Relaxed structures: Mg2SSe

One point defect at a time was put into Mg2SSe: S vacancy (site 2 of 2); Mg vacancy (next to 3 S and 1 Se). The perfect cell has 32 atoms. Its lattice was held, and the atoms relaxed.

A neutral S vacancy (site 2 of 2) in Mg2SSe (R3m), 32-atom cell, relaxed in r2SCAN (VASP):
{"group": "R3m", "cell": {"a": 8.192, "c": 40.194}, "sites": [["Mg", "3a", 0, 0, 0.2566], ["Mg", "3a", 0, 0, 0.5037], ["Mg", "3a", 0, 0, 0.7489], ["Mg", "3a", 0, 0, 0.9963], ["Mg", "9b", 0.0113, 0.5056, 0.9949], ["Mg", "9b", 0.1669, 0.3338, 0.0832], ["Mg", "9b", 0.1671, 0.3343, 0.5833], ["Mg", "9b", 0.1673, 0.3346, 0.8375], ["S", "3a", 0, 0, 0.5645], ["S", "9b", 0.0002, 0.5001, 0.3109], ["S", "9b", 0.1689, 0.3378, 0.8988], ["Se", "3a", 0, 0, 0.0603], ["Se", "3a", 0, 0, 0.8137], ["Se", "9b", 0, 0.5, 0.8139], ["Se", "9b", 0.0024, 0.5012, 0.0591]]}

A neutral S vacancy (site 2 of 2) in Mg2SSe (R3m), 32-atom cell, relaxed in PBE (Quantum ESPRESSO):
{"group": "R3m", "cell": {"a": 8.261, "c": 40.554}, "sites": [["Mg", "3a", 0, 0, 0.2566], ["Mg", "3a", 0, 0, 0.5038], ["Mg", "3a", 0, 0, 0.749], ["Mg", "3a", 0, 0, 0.9962], ["Mg", "9b", 0.0106, 0.5053, 0.9947], ["Mg", "9b", 0.1669, 0.3338, 0.0832], ["Mg", "9b", 0.1671, 0.3342, 0.5833], ["Mg", "9b", 0.1673, 0.3345, 0.8378], ["S", "3a", 0, 0, 0.5646], ["S", "9b", 0.1667, 0.3334, 0.6441], ["S", "9b", 0.1688, 0.3376, 0.8989], ["Se", "3a", 0, 0, 0.0602], ["Se", "3a", 0, 0, 0.8138], ["Se", "9b", 0.0001, 0.5001, 0.8139], ["Se", "9b", 0.0026, 0.5013, 0.059]]}

A neutral Mg vacancy (next to 3 S and 1 Se) in Mg2SSe (R3m), 32-atom cell, spin-polarized, relaxed in r2SCAN (VASP):
{"group": "R3m", "cell": {"a": 8.192, "c": 40.194}, "sites": [["Mg", "3a", 0, 0, 0.2516], ["Mg", "3a", 0, 0, 0.7511], ["Mg", "3a", 0, 0, 0.9998], ["Mg", "9b", 0.0063, 0.5031, 0.7485], ["Mg", "9b", 0.0087, 0.5044, 0.5004], ["Mg", "9b", 0.0169, 0.5084, 0.2491], ["Mg", "9b", 0.1676, 0.3353, 0.3375], ["S", "3a", 0, 0, 0.0604], ["S", "3a", 0, 0, 0.8124], ["S", "9b", 0.0511, 0.5256, 0.8091], ["S", "9b", 0.1671, 0.3342, 0.3987], ["Se", "3a", 0, 0, 0.3156], ["Se", "3a", 0, 0, 0.5537], ["Se", "9b", 0.0014, 0.5007, 0.5631], ["Se", "9b", 0.0054, 0.5027, 0.3133]]}

A neutral Mg vacancy (next to 3 S and 1 Se) in Mg2SSe (R3m), 32-atom cell, spin-polarized, relaxed in PBE (Quantum ESPRESSO):
{"group": "R3m", "cell": {"a": 8.261, "c": 40.554}, "sites": [["Mg", "3a", 0, 0, 0.0007], ["Mg", "3a", 0, 0, 0.2513], ["Mg", "3a", 0, 0, 0.751], ["Mg", "9b", 0.0051, 0.5026, 0.7489], ["Mg", "9b", 0.0073, 0.5037, 0.4994], ["Mg", "9b", 0.0122, 0.5061, 0.2493], ["Mg", "9b", 0.1673, 0.3346, 0.3377], ["S", "3a", 0, 0, 0.0611], ["S", "3a", 0, 0, 0.8121], ["S", "9b", 0.0448, 0.5224, 0.8093], ["S", "9b", 0.167, 0.334, 0.3986], ["Se", "3a", 0, 0, 0.3153], ["Se", "3a", 0, 0, 0.555], ["Se", "9b", 0.001, 0.5005, 0.5624], ["Se", "9b", 0.0048, 0.5024, 0.3134]]}
